NiPt2Cu3 (Pmmm)

This crystal was derived from CoPt2Cu3 (Pmmm; itself made from Cu by substitution) by replacing Co by Ni.

Our DFT code relaxed the cell in PBEsol, with our DFT code's soft PAW datasets, plane waves to 420 eV, Gaussian smearing of 0.1 eV. A copy was also relaxed with the hybrid HSE12s (our DFT code), the machine-learned potential SevenNet-l3i5 and r2SCAN (our DFT code).

Computing times, on virtual CPUs of a shared AMD EPYC server
Method | k-points | One run
PBEsol (our DFT code) | 15×11×5 | 91 s on 1 CPU
r2SCAN (our DFT code) | 15×11×5 | 69 s on 1 CPU
OFR2 (VASP) | 15×11×5 | not given
HSE12s (our DFT code) | 12×9×4 | 53 s on 8 CPUs
SevenNet-l3i5 | n/a | under 1 s on 1 CPU
PBEsol+DMFT (w2dynamics) | 16×12×6 | not given
One run is the wall time to compute the 6-atom cell from scratch, at fixed geometry with those k-points, plus any analysis of its bands, orbitals and charges, which differs between methods. DMFT's k-points and times are for primitive cells, which can have fewer atoms, and one run covers its bands and all the iterations of its loop.

HSE12s tends to make a metal's bands too wide and its moments too large, so a GGA is often nearer to measurement. HSE12s is a refit of the screened hybrid HSE06, with more exact exchange of half the range. The density of states is a broadened average over interpolated bands, and can be 20% or more from the value at the Fermi level itself. The spins were started parallel, and another order may lie lower.

The crystal is orthorhombic (Pmmm). Its primitive cell in POSCAR format:
NiPt2Cu3
1.0
-2.6779 0 0
0 -3.5408 0
0 0 7.9227
Ni Cu Pt
1 3 2
Direct
0.5 0.5 0.5
0 0 0
0.5 0.5 0.1574
0.5 0.5 0.8426
0 0 0.3276
0 0 0.6724

Property | PBEsol | HSE12s | SevenNet-l3i5 | r2SCAN
Formation energy (eV/atom) | −0.081 | n/a | −0.117 | −0.112
Spin moment per atom (μB) | 0.17 | 0.29 | n/a | 0.23
Volume per atom (Å³) | 12.52 | n/a | 12.97 | 12.73
Bulk modulus (GPa) | 214 | n/a | 177 | n/a
Density of states at E_F (states/eV per atom) | 0.84 | 0.26 | n/a | 0.60
Shear modulus (GPa) | 73 | n/a | 70 | n/a
Debye temperature from elasticity (K) | 327 | n/a | 321 | n/a
Highest phonon at Γ (cm⁻¹) | 247 | n/a | 234 | 238

It has no band gap in PBEsol, and the states at the Fermi level are mainly Ni d and Pt d. It has none in HSE12s either. The force field EAM disagrees on the shear modulus, giving 49 GPa. Dynamical mean-field theory (PBEsol+DMFT in w2dynamics; U = 8.5 eV and J = 0.93 eV on Ni d) describes the paramagnet at 600 K. Such results depend on U and J. The paramagnet is a Fermi liquid. It has a mass enhancement of 1.5 and no large unscreened d moment.

At 0 K, PBEsol finds no imaginary vibration at the zone centre, though r2SCAN finds it unstable, with imaginary vibration at the zone centre (down to 98i cm⁻¹).